Relaxed structures: WMoP2Cl2

In WMoP2Cl2, every P atom was replaced by Sb or Bi. Each began in the structure of WMoP2Cl2, and the atoms and the lattice relaxed within its symmetry.

WMoP2Cl2 (P-6m2), unstable to distortion according to a learned potential, relaxed in rVV10:
{"group": "P-6m2", "cell": {"a": 3.105, "c": 13.293}, "sites": [["Cl", "2h", "1/3", "2/3", 0.1368], ["Mo", "1a", 0, 0, 0], ["P", "2g", 0, 0, 0.3675], ["W", "1d", "1/3", "2/3", 0.5]]}

WMoSb2Cl2 (P-6m2), spin-polarized, unstable to distortion according to a learned potential, relaxed in rVV10:
{"group": "P-6m2", "cell": {"a": 3.224, "c": 14.678}, "sites": [["Cl", "2h", "1/3", "2/3", 0.121], ["Mo", "1a", 0, 0, 0], ["Sb", "2g", 0, 0, 0.3521], ["W", "1d", "1/3", "2/3", 0.5]]}

WMoBi2Cl2 (P-6m2), spin-polarized, unstable to distortion according to a learned potential, relaxed in rVV10:
{"group": "P-6m2", "cell": {"a": 3.302, "c": 14.762}, "sites": [["Bi", "2g", 0, 0, 0.347], ["Cl", "2h", "1/3", "2/3", 0.1182], ["Mo", "1a", 0, 0, 0], ["W", "1d", "1/3", "2/3", 0.5]]}
